Relaxed structures: In2AlP2As

In In2AlP2As, one P atom in 8 (next to 3 Al and 1 In) was replaced by Si, Ge or Se. All runs used one cell of 24 atoms, in which the atoms and the lattice relaxed.

Si substituting for P (next to 3 Al and 1 In) in In2AlP2As (P3m1), 1 in 8, relaxed in PBE (VASP):
{"group": "P3m1", "cell": {"a": 8.292, "c": 10.302}, "sites": [["Al", "1c", "2/3", "1/3", 0.0008], ["Al", "3d", 0.1675, 0.335, 0.9999], ["As", "1b", "1/3", "2/3", 0.4158], ["As", "3d", 0.3317, 0.1659, 0.4245], ["In", "1a", 0, 0, 0.3095], ["In", "1b", "1/3", "2/3", 0.6735], ["In", "3d", 0.3331, 0.1665, 0.6835], ["In", "3d", 0.5016, 0.0032, 0.3153], ["P", "1c", "2/3", "1/3", 0.7703], ["P", "3d", 0, 0.5, 0.0655], ["P", "3d", 0.1689, 0.3378, 0.7673], ["Si", "1a", 0, 0, 0.0619]]}

Ge substituting for P (next to 3 Al and 1 In) in In2AlP2As (P3m1), 1 in 8, relaxed in PBE (VASP):
{"group": "P3m1", "cell": {"a": 8.306, "c": 10.307}, "sites": [["Al", "1c", "2/3", "1/3", 0.0006], ["Al", "3d", 0.1694, 0.3387, 0.999], ["As", "1b", "1/3", "2/3", 0.4149], ["As", "3d", 0.3324, 0.1662, 0.4249], ["Ge", "1a", 0, 0, 0.0603], ["In", "1a", 0, 0, 0.3116], ["In", "1b", "1/3", "2/3", 0.6722], ["In", "3d", 0.3334, 0.1667, 0.6838], ["In", "3d", 0.5016, 0.0033, 0.3161], ["P", "1c", "2/3", "1/3", 0.7706], ["P", "3d", 0.1692, 0.3384, 0.7668], ["P", "3d", 0.5001, 0.0003, 0.066]]}

Se substituting for P (next to 3 Al and 1 In) in In2AlP2As (P3m1), 1 in 8, relaxed in PBE (VASP):
{"group": "P3m1", "cell": {"a": 8.39, "c": 10.252}, "sites": [["Al", "1c", "2/3", "1/3", 0.9992], ["Al", "3d", 0.1773, 0.3545, 0.9948], ["As", "1b", "1/3", "2/3", 0.4183], ["As", "3d", 0.3395, 0.1698, 0.4196], ["In", "1a", 0, 0, 0.3389], ["In", "1b", "1/3", "2/3", 0.6785], ["In", "3d", 0.0026, 0.5013, 0.3181], ["In", "3d", 0.3351, 0.1675, 0.6811], ["P", "1c", "2/3", "1/3", 0.7679], ["P", "3d", 0.1669, 0.3339, 0.765], ["P", "3d", 0.5001, 0.0002, 0.0649], ["Se", "1a", 0, 0, 0.0665]]}
